Relaxed structures: Ca6In2O

In Ca6In2O, every In atom was replaced by Al, Sc, Ga or Tl. Each began in the structure of Ca6In2O, and the atoms and the lattice relaxed within its symmetry.

Ca6In2O (Fm-3m), relaxed in vdW-DF3-opt1 (Quantum ESPRESSO):
{"group": "Fm-3m", "cell": {"a": 9.816}, "sites": [["Ca", "24e", 0, 0, 0.243], ["In", "8c", 0.25, 0.25, 0.25], ["O", "4a", 0, 0, 0]]}

Ca6In2O (Fm-3m), relaxed in HISS (our DFT code):
{"group": "Fm-3m", "cell": {"a": 10.016}, "sites": [["Ca", "24e", 0, 0, 0.2417], ["In", "8c", 0.25, 0.25, 0.25], ["O", "4a", 0, 0, 0]]}

Ca6Al2O (Fm-3m), unstable to distortion according to a learned potential, relaxed in PBEsol (our DFT code):
{"group": "Fm-3m", "cell": {"a": 9.766}, "sites": [["Al", "8c", 0.25, 0.25, 0.25], ["Ca", "24e", 0, 0, 0.2429], ["O", "4a", 0, 0, 0]]}

Ca6Al2O (Fm-3m), unstable to distortion according to a learned potential, relaxed in vdW-DF3-opt1 (Quantum ESPRESSO):
{"group": "Fm-3m", "cell": {"a": 9.737}, "sites": [["Al", "8c", 0.25, 0.25, 0.25], ["Ca", "24e", 0, 0, 0.2435], ["O", "4a", 0, 0, 0]]}

Ca6Al2O (Fm-3m), unstable to distortion according to a learned potential, relaxed in r2SCAN+D3(BJ)-ATM (our DFT code):
{"group": "Fm-3m", "cell": {"a": 9.81}, "sites": [["Al", "8c", 0.25, 0.25, 0.25], ["Ca", "24e", 0, 0, 0.243], ["O", "4a", 0, 0, 0]]}

Ca6Al2O (Fm-3m), unstable to distortion according to a learned potential, relaxed in HISS (our DFT code):
{"group": "Fm-3m", "cell": {"a": 9.914}, "sites": [["Al", "8c", 0.25, 0.25, 0.25], ["Ca", "24e", 0, 0, 0.2424], ["O", "4a", 0, 0, 0]]}

Ca6Al2O (Fm-3m), unstable to distortion according to a learned potential, relaxed in HSE06 (our DFT code):
{"group": "Fm-3m", "cell": {"a": 9.904}, "sites": [["Al", "8c", 0.25, 0.25, 0.25], ["Ca", "24e", 0, 0, 0.2427], ["O", "4a", 0, 0, 0]]}

Ca6Sc2O (Fm-3m), relaxed in PBEsol (our DFT code):
{"group": "Fm-3m", "cell": {"a": 10.238}, "sites": [["Ca", "24e", 0, 0, 0.2378], ["O", "4a", 0, 0, 0], ["Sc", "8c", 0.25, 0.25, 0.25]]}

Ca6Sc2O (Fm-3m), relaxed in vdW-DF3-opt1 (Quantum ESPRESSO):
{"group": "Fm-3m", "cell": {"a": 10.191}, "sites": [["Ca", "24e", 0, 0, 0.2386], ["O", "4a", 0, 0, 0], ["Sc", "8c", 0.25, 0.25, 0.25]]}

Ca6Sc2O (Fm-3m), relaxed in r2SCAN+D3(BJ)-ATM (our DFT code):
{"group": "Fm-3m", "cell": {"a": 10.337}, "sites": [["Ca", "24e", 0, 0, 0.2373], ["O", "4a", 0, 0, 0], ["Sc", "8c", 0.25, 0.25, 0.25]]}

Ca6Sc2O (Fm-3m), relaxed in HISS (our DFT code):
{"group": "Fm-3m", "cell": {"a": 10.439}, "sites": [["Ca", "24e", 0, 0, 0.2365], ["O", "4a", 0, 0, 0], ["Sc", "8c", 0.25, 0.25, 0.25]]}

Ca6Sc2O (Fm-3m), relaxed in HSE06 (our DFT code):
{"group": "Fm-3m", "cell": {"a": 10.417}, "sites": [["Ca", "24e", 0, 0, 0.2372], ["O", "4a", 0, 0, 0], ["Sc", "8c", 0.25, 0.25, 0.25]]}

Ca6Ga2O (Fm-3m), unstable to distortion according to a learned potential, relaxed in PBEsol (our DFT code):
{"group": "Fm-3m", "cell": {"a": 9.657}, "sites": [["Ca", "24e", 0, 0, 0.244], ["Ga", "8c", 0.25, 0.25, 0.25], ["O", "4a", 0, 0, 0]]}

Ca6Ga2O (Fm-3m), unstable to distortion according to a learned potential, relaxed in vdW-DF3-opt1 (Quantum ESPRESSO):
{"group": "Fm-3m", "cell": {"a": 9.617}, "sites": [["Ca", "24e", 0, 0, 0.2447], ["Ga", "8c", 0.25, 0.25, 0.25], ["O", "4a", 0, 0, 0]]}

Ca6Ga2O (Fm-3m), unstable to distortion according to a learned potential, relaxed in r2SCAN+D3(BJ)-ATM (our DFT code):
{"group": "Fm-3m", "cell": {"a": 9.685}, "sites": [["Ca", "24e", 0, 0, 0.2442], ["Ga", "8c", 0.25, 0.25, 0.25], ["O", "4a", 0, 0, 0]]}

Ca6Ga2O (Fm-3m), unstable to distortion according to a learned potential, relaxed in HISS (our DFT code):
{"group": "Fm-3m", "cell": {"a": 9.814}, "sites": [["Ca", "24e", 0, 0, 0.2435], ["Ga", "8c", 0.25, 0.25, 0.25], ["O", "4a", 0, 0, 0]]}

Ca6Ga2O (Fm-3m), unstable to distortion according to a learned potential, relaxed in HSE06 (our DFT code):
{"group": "Fm-3m", "cell": {"a": 9.813}, "sites": [["Ca", "24e", 0, 0, 0.2437], ["Ga", "8c", 0.25, 0.25, 0.25], ["O", "4a", 0, 0, 0]]}

Ca6Tl2O (Fm-3m), unstable to distortion according to a learned potential, relaxed in PBEsol (our DFT code):
{"group": "Fm-3m", "cell": {"a": 9.838}, "sites": [["Ca", "24e", 0, 0, 0.2427], ["O", "4a", 0, 0, 0], ["Tl", "8c", 0.25, 0.25, 0.25]]}

Ca6Tl2O (Fm-3m), unstable to distortion according to a learned potential, relaxed in vdW-DF3-opt1 (Quantum ESPRESSO):
{"group": "Fm-3m", "cell": {"a": 9.802}, "sites": [["Ca", "24e", 0, 0, 0.2433], ["O", "4a", 0, 0, 0], ["Tl", "8c", 0.25, 0.25, 0.25]]}

Ca6Tl2O (Fm-3m), unstable to distortion according to a learned potential, relaxed in r2SCAN+D3(BJ)-ATM (our DFT code):
{"group": "Fm-3m", "cell": {"a": 9.864}, "sites": [["Ca", "24e", 0, 0, 0.243], ["O", "4a", 0, 0, 0], ["Tl", "8c", 0.25, 0.25, 0.25]]}

Ca6Tl2O (Fm-3m), unstable to distortion according to a learned potential, relaxed in HISS (our DFT code):
{"group": "Fm-3m", "cell": {"a": 9.994}, "sites": [["Ca", "24e", 0, 0, 0.2422], ["O", "4a", 0, 0, 0], ["Tl", "8c", 0.25, 0.25, 0.25]]}

Ca6Tl2O (Fm-3m), unstable to distortion according to a learned potential, relaxed in HSE06 (our DFT code):
{"group": "Fm-3m", "cell": {"a": 9.994}, "sites": [["Ca", "24e", 0, 0, 0.2424], ["O", "4a", 0, 0, 0], ["Tl", "8c", 0.25, 0.25, 0.25]]}

Ca6Al2O (Fm-3m), held on the lattice of Ca6In2O, relaxed in r2SCAN (our DFT code):
{"group": "Fm-3m", "cell": {"a": 9.955}, "sites": [["Al", "8c", 0.25, 0.25, 0.25], ["Ca", "24e", 0, 0, 0.2421], ["O", "4a", 0, 0, 0]]}

Ca6Al2O (Fm-3m), held on the lattice of Ca6In2O, relaxed in PBEsol (our DFT code):
{"group": "Fm-3m", "cell": {"a": 9.852}, "sites": [["Al", "8c", 0.25, 0.25, 0.25], ["Ca", "24e", 0, 0, 0.2424], ["O", "4a", 0, 0, 0]]}

Ca6Al2O (Fm-3m), held on the lattice of Ca6In2O, relaxed in vdW-DF3-opt1 (Quantum ESPRESSO):
{"group": "Fm-3m", "cell": {"a": 9.815}, "sites": [["Al", "8c", 0.25, 0.25, 0.25], ["Ca", "24e", 0, 0, 0.243], ["O", "4a", 0, 0, 0]]}

Ca6Al2O (Fm-3m), held on the lattice of Ca6In2O, relaxed in r2SCAN+D3(BJ)-ATM (our DFT code):
{"group": "Fm-3m", "cell": {"a": 9.897}, "sites": [["Al", "8c", 0.25, 0.25, 0.25], ["Ca", "24e", 0, 0, 0.2425], ["O", "4a", 0, 0, 0]]}

Ca6Al2O (Fm-3m), held on the lattice of Ca6In2O, relaxed in HISS (our DFT code):
{"group": "Fm-3m", "cell": {"a": 10.016}, "sites": [["Al", "8c", 0.25, 0.25, 0.25], ["Ca", "24e", 0, 0, 0.2417], ["O", "4a", 0, 0, 0]]}

Ca6Al2O (Fm-3m), held on the lattice of Ca6In2O, relaxed in HSE06 (our DFT code):
{"group": "Fm-3m", "cell": {"a": 10.011}, "sites": [["Al", "8c", 0.25, 0.25, 0.25], ["Ca", "24e", 0, 0, 0.2421], ["O", "4a", 0, 0, 0]]}
